Relaxed structures: CrRh4

Biaxial strain was applied to CrRh4 in the (001) plane. Positive strain is tensile. The atoms and the rest of the lattice relaxed, so that the only stress is the imposed one.

CrRh4 (I4/m), -1% biaxial strain in the (001) plane, spin-polarized, relaxed in r2SCAN (VASP):
{"group": "I4/m", "cell": {"a": 5.935, "c": 3.847}, "sites": [["Cr", "2a", 0, 0, 0], ["Rh", "8h", 0.1024, 0.6997, 0.5]]}

CrRh4 (I4/m), -1% biaxial strain in the (001) plane, spin-polarized, relaxed in PBEsol (VASP):
{"group": "I4/m", "cell": {"a": 5.861, "c": 3.793}, "sites": [["Cr", "2a", 0, 0, 0], ["Rh", "8h", 0.1036, 0.7016, 0.5]]}

CrRh4 (I4/m), -2% biaxial strain in the (001) plane, spin-polarized, relaxed in r2SCAN (VASP):
{"group": "I4/m", "cell": {"a": 5.875, "c": 3.883}, "sites": [["Cr", "2a", 0, 0, 0], ["Rh", "8h", 0.1032, 0.6993, 0.5]]}

CrRh4 (I4/m), -2% biaxial strain in the (001) plane, spin-polarized, relaxed in PBEsol (VASP):
{"group": "I4/m", "cell": {"a": 5.802, "c": 3.83}, "sites": [["Cr", "2a", 0, 0, 0], ["Rh", "8h", 0.1047, 0.7009, 0.5]]}

CrRh4 (I4/m), -3% biaxial strain in the (001) plane, spin-polarized, relaxed in r2SCAN (VASP):
{"group": "I4/m", "cell": {"a": 5.815, "c": 3.921}, "sites": [["Cr", "2a", 0, 0, 0], ["Rh", "8h", 0.104, 0.6988, 0.5]]}

CrRh4 (I4/m), -3% biaxial strain in the (001) plane, spin-polarized, relaxed in PBEsol (VASP):
{"group": "I4/m", "cell": {"a": 5.742, "c": 3.868}, "sites": [["Cr", "2a", 0, 0, 0], ["Rh", "8h", 0.1058, 0.7002, 0.5]]}

CrRh4 (I4/m), -3% biaxial strain in the (001) plane, other dimensions held, spin-polarized, relaxed in r2SCAN (VASP):
{"group": "I4/m", "cell": {"a": 5.815, "c": 3.811}, "sites": [["Cr", "2a", 0, 0, 0], ["Rh", "8h", 0.1031, 0.6998, 0.5]]}

CrRh4 (I4/m), -3% biaxial strain in the (001) plane, other dimensions held, spin-polarized, relaxed in PBEsol (VASP):
{"group": "I4/m", "cell": {"a": 5.742, "c": 3.757}, "sites": [["Cr", "2a", 0, 0, 0], ["Rh", "8h", 0.1048, 0.7025, 0.5]]}
